Relaxed structures: CaMgMnO4

In CaMgMnO4, every Mn atom was replaced by Cr or Sn. Each began in the structure of CaMgMnO4, and the atoms and the lattice relaxed within its symmetry.

CaMgMnO4 (Fmm2), spin-polarized, unstable to distortion according to a learned potential, relaxed in PBEsol (GPAW):
{"group": "Fmm2", "cell": {"a": 5.151, "b": 5.152, "c": 11.349}, "sites": [["Ca", "4a", 0, 0, 0.6465], ["Mg", "4a", 0, 0, 0.3515], ["Mn", "4a", 0, 0, 0.9994], ["O", "4a", 0, 0, 0.174], ["O", "4a", 0, 0, 0.836], ["O", "8b", 0.25, 0.25, 0.4963]]}
